Relaxed structures: GeSiO4

In GeSiO4, every Ge atom was replaced by Ti, Sn or Hf. Each began in the structure of GeSiO4, and the atoms and the lattice relaxed within its symmetry.

HfSiO4 (F-43m), held on the lattice of GeSiO4, relaxed in PBEsol (Quantum ESPRESSO):
{"group": "F-43m", "cell": {"a": 7.688}, "sites": [["Hf", "4d", 0.25, 0.25, 0.75], ["O", "16e", 0.1145, 0.1145, 0.6145], ["Si", "4b", 0, 0, 0.5]]}

HfSiO4 (F-43m), held on the lattice of GeSiO4, relaxed in PBE (GPAW):
{"group": "F-43m", "cell": {"a": 7.779}, "sites": [["Hf", "4d", 0.25, 0.25, 0.75], ["O", "16e", 0.1145, 0.1145, 0.6145], ["Si", "4b", 0, 0, 0.5]]}
